Sr2CaCo3Si6 (C2/m)

Sr2CaCo3Si6 was built from SrNiSi2 (R-3m) by replacing 33.3% of the Sr by Ca in an ordered pattern, then replacing Ni by Pd, then replacing Pd by Co.

Method
PBEsol: plane-wave DFT, gave the structure
r2SCAN: meta-GGA DFT, relaxed for itself

Computing times, on virtual CPUs of a shared AMD EPYC server
Method | k-points | One run
PBEsol | 6×5×5 | 58 s on 1 CPU
r2SCAN | 6×5×5 | 55 s on 1 CPU
PBEsol+DMFT (w2dynamics) | 6×6×6 | not given
One run is the wall time to compute the 12-atom cell from scratch, at fixed geometry with those k-points, plus any analysis of its bands, orbitals and charges, which differs between methods. DMFT's k-points and times are for primitive cells, which can have fewer atoms, and one run covers its bands and all the iterations of its loop.

The properties listed below are for a state with no moment on Co. The density of states is a broadened average over interpolated bands, and can be 20% or more from the value at the Fermi level itself.

Structure
The crystal is monoclinic (C2/m). Its primitive cell in fractional coordinates:
a, b, c = 5.894, 6.699, 6.7 Å; α, β, γ = 60°, 112.24°, 100.91°
Si 0.3905 0.6688 0.4614
Si 0.3898 0 0.7986
Si 0.3905 0.3312 0.1302
Si 0.6102 0 0.2014
Si 0.6095 0.3312 0.5386
Si 0.6095 0.6688 0.8698
Co 0.5 0 0.5
Co 0.5 0.3337 0.8332
Co 0.5 0.6663 0.1668
Ca 0 0 0
Sr 0 0.3336 0.3332
Sr 0 0.6664 0.6668

Stability
At 0 K, PBEsol finds no imaginary vibration at the zone centre.

Properties
Formation energy (eV/atom): PBEsol gives −0.556, r2SCAN gives −0.456
Volume per atom (Å³): PBEsol gives 17.67, r2SCAN gives 18.07
Bulk modulus (GPa): PBEsol gives 94, r2SCAN gives 95
Density of states within 0.4 eV of E_F (states/eV per atom): PBEsol gives 0.71, r2SCAN gives 0.70
Shear modulus (GPa): PBEsol gives 59, r2SCAN gives 60
Debye temperature from elasticity (K): PBEsol gives 465, r2SCAN gives 469
Highest phonon at Γ (cm⁻¹): PBEsol gives 392, r2SCAN gives 393

It has no band gap in PBEsol, and the states at the Fermi level are mainly Co d and Si p. The machine-learned potential SevenNet-l3i5 has no result, as it relaxes the parent to another structure. Dynamical mean-field theory (PBEsol+DMFT in w2dynamics; U = 7.3 eV and J = 0.88 eV on Co d) describes the paramagnet at 600 K. Such results depend on U and J. The paramagnet is a Fermi liquid. It has a mass enhancement of 1.2 and no large unscreened d moment.